Relaxed structures: VPt2

In VPt2, every Pt atom was replaced by Ni or Pd. Each began in the structure of VPt2, and the atoms and the lattice relaxed within its symmetry.

VPd2 (Immm), relaxed in LDA (GPAW):
{"group": "Immm", "cell": {"a": 2.676, "b": 3.733, "c": 8.115}, "sites": [["Pd", "4i", 0, 0, 0.3375], ["V", "2a", 0, 0, 0]]}

VNi2 (Immm), held on the lattice of VPt2, relaxed in PBEsol (Quantum ESPRESSO):
{"group": "Immm", "cell": {"a": 2.706, "b": 3.777, "c": 8.295}, "sites": [["Ni", "4i", 0, 0, 0.3367], ["V", "2a", 0, 0, 0]]}

VNi2 (Immm), held on the lattice of VPt2, relaxed in LDA (GPAW):
{"group": "Immm", "cell": {"a": 2.688, "b": 3.757, "c": 8.236}, "sites": [["Ni", "4i", 0, 0, 0.3367], ["V", "2a", 0, 0, 0]]}
